Ti2S2SeTe (Pm)

This crystal was derived from Mo2S2SeTe (Pm; itself made from MoSe2 by substitution) by replacing Mo by Ti.

Method
We optimised the atoms and lattice with plane-wave r2SCAN+rVV10 in our DFT code, keeping the symmetry. We then ran the hybrid HSE06 (our DFT code) and RPA@r2SCAN (VASP) on the result. For comparison we relaxed it with rVV10 (our DFT code).

Computing times, on virtual CPUs of a shared Intel Xeon server
Method | k-points | One run
r2SCAN+rVV10 (our DFT code) | 7×12×6 | 3.8 min on 2 CPUs
r2SCAN+rVV10 (VASP) | 7×12×6 | not given
rVV10 (our DFT code) | 7×12×6 | 3 min on 2 CPUs
OFR2 (VASP) | 7×12×6 | not given
r2SCAN+SOC (our DFT code) | 7×12×6 | 10 min on 2 CPUs
HSE12s (our DFT code) | 4×7×4 | 2.8 min on 2 CPUs
HSE06 (our DFT code) | 7×11×6 | 3 min on 8 CPUs
RPA@r2SCAN (VASP) | n/a | not given
PBEsol+DMFT (w2dynamics) | 10×6×6 | not given
One run is the wall time to compute the 6-atom cell from scratch, at fixed geometry with those k-points, plus any analysis of its bands, orbitals and charges, which differs between methods. The RPA's time for a cell covers about twenty starts of its program, on the primitive cell and several k-meshes, which count as one run. DMFT's k-points and times are for primitive cells, which can have fewer atoms, and one run covers its bands and all the iterations of its loop.

The formation energy's elemental references include the S8 molecule. The RPA's numerical error is about 5 meV per atom in a crystal with a clear gap and 15 in one without, or at times three times that, so it doesn't resolve smaller differences. HSE06 tends to make a metal's bands too wide and its moments too large, so a GGA is often nearer to measurement. The density of states is a broadened average over interpolated bands, and can be 20% or more from the value at the Fermi level itself.

Structure
The crystal is monoclinic (Pm). Its primitive cell in extended XYZ format, in Å:
6
Lattice="6.0524 0 -0.0683 0 3.3828 0 -2.1016 0 6.6095" pbc="T T T"
S 5.056 1.691 1.392
S 2.935 1.691 5.011
Se -0.067 0 4.989
Ti 1.992 0 6.54
Ti -1.201 1.691 6.471
Te 2.045 0 1.832

Properties
Method | Formation energy (eV/atom) | Volume per atom (Å³) | Density of states at E_F (states/eV per atom)
r2SCAN+rVV10 | −1.183 | 22.47 | 0.58
HSE06 | n/a | n/a | 0.26
rVV10 | −1.019 | 22.87 | 0.67
RPA@r2SCAN | −1.099 | n/a | n/a

It has no band gap in r2SCAN+rVV10, and the states at the Fermi level are mainly Ti d. It has none in HSE06 either. Dynamical mean-field theory (PBEsol+DMFT in w2dynamics; U = 3.7 eV and J = 0.57 eV on Ti d; a static U of 3 eV on S p and 3 eV on Se p and 2 eV on Te p) describes the paramagnet at 600 K. Such results depend on U and J, and some true Mott insulators stay metals. The paramagnet is a Fermi liquid. It has a mass enhancement of 1.1 and no large unscreened d moment.